Relaxed structures: U3Si

The crystal structure of U3Si was changed from Fmmm to I4/mcm, Pm-3m or C2/m. The composition was held, and the atoms and the lattice relaxed within each structure's symmetry.

U3Si (I4/mmm), started as Fmmm, relaxed in MS-PBEl (VASP):
{"group": "I4/mmm", "cell": {"a": 5.901, "c": 8.348}, "sites": [["Si", "4d", 0, 0.5, 0.25], ["U", "4e", 0, 0, 0.2125], ["U", "8h", 0.233, 0.233, 0.5]]}

U3Si (I4/mcm), relaxed in PBEsol (our DFT code):
{"group": "I4/mcm", "cell": {"a": 5.911, "c": 8.416}, "sites": [["Si", "4a", 0, 0, 0.25], ["U", "4b", 0, 0.5, 0.25], ["U", "8h", 0.2189, 0.2811, 0.5]]}

U3Si (I4/mcm), relaxed in MS-PBEl (VASP):
{"group": "I4/mcm", "cell": {"a": 5.886, "c": 8.388}, "sites": [["Si", "4a", 0, 0, 0.25], ["U", "4b", 0, 0.5, 0.25], ["U", "8h", 0.2184, 0.2816, 0.5]]}

U3Si (Pm-3m), unstable to distortion according to a learned potential, relaxed in PBEsol (our DFT code):
{"group": "Pm-3m", "cell": {"a": 4.195}, "sites": [["Si", "1a", 0, 0, 0], ["U", "3c", 0, 0.5, 0.5]]}

U3Si (Pm-3m), unstable to distortion according to a learned potential, relaxed in MS-PBEl (VASP):
{"group": "Pm-3m", "cell": {"a": 4.179}, "sites": [["Si", "1a", 0, 0, 0], ["U", "3c", 0, 0.5, 0.5]]}
